Triclinic Lu5ScTaO12 from first principles

Lu5ScTaO12 was built from Sc6TaO12 (R-3) by replacing 83.3% of the Sc by Lu in an ordered pattern.

The DFT code relaxed the cell in r2SCAN, with the DFT code's soft PAW datasets, plane waves to 500 eV, Gaussian smearing of 0.1 eV. A copy was also relaxed with the hybrid HSE06 and PBEsol.

Computing times, on virtual CPUs of a shared AMD EPYC server
Method | k-points | One run
r2SCAN | 5×5×5 | 3.6 min on 2 CPUs
PBEsol | 5×5×5 | 4.2 min on 1 CPU
HSE06 | 5×5×5 | 2.9 min on 8 CPUs
One run is the wall time to compute the 19-atom cell from scratch, at fixed geometry with those k-points, plus any analysis of its bands, orbitals and charges, which differs between methods.

HSE06 tends to make a metal's bands too wide and its moments too large, so a GGA is often nearer to measurement. The density of states is a broadened average over interpolated bands, and can be 20% or more from the value at the Fermi level itself. A review of the runs doubts the density of states, as the average over energy may be far from the value at the Fermi level itself, and can even change the other way.

Formation energy (eV/atom): r2SCAN gives −3.632, HSE06 gives −3.420, PBEsol gives −3.400
Volume per atom (Å³): r2SCAN gives 12.52, HSE06 gives 12.64, PBEsol gives 12.37
Bulk modulus (GPa): PBEsol gives 169
Density of states within 0.4 eV of E_F (states/eV per atom): r2SCAN gives 0.52, HSE06 gives 0.30, PBEsol gives 0.52

It has no band gap in r2SCAN, and the states at the Fermi level are mainly O p. It has none in HSE06 either.

At 0 K, r2SCAN finds no imaginary vibration at the zone centre. Its r2SCAN energy of mixing from Sc6TaO12 and Lu6TaO12 in the R-3 structure is +3 meV/atom.

The crystal is triclinic (P1). Its primitive cell in POSCAR format:
Lu5ScTaO12
1.0
4.8111 2.7485 3.0465
-4.7819 2.7563 2.9927
0.0214 -5.4796 2.9964
O Lu Sc Ta
12 5 1 1
Direct
0.0923 0.3047 0.964
0.9113 0.6873 0.032
0.3056 0.9506 0.0754
0.6961 0.0565 0.9216
0.9546 0.0731 0.3085
0.0435 0.9248 0.69
0.57 0.8223 0.4171
0.4319 0.1824 0.5884
0.8185 0.4133 0.5788
0.176 0.5855 0.4328
0.4228 0.5684 0.8199
0.5895 0.4301 0.1718
0.3129 0.6076 0.1416
0.6113 0.1402 0.3057
0.3903 0.8646 0.6978
0.1361 0.3053 0.6139
0.8599 0.6902 0.3869
0.6805 0.3947 0.8559
0.9968 0.9984 0.9978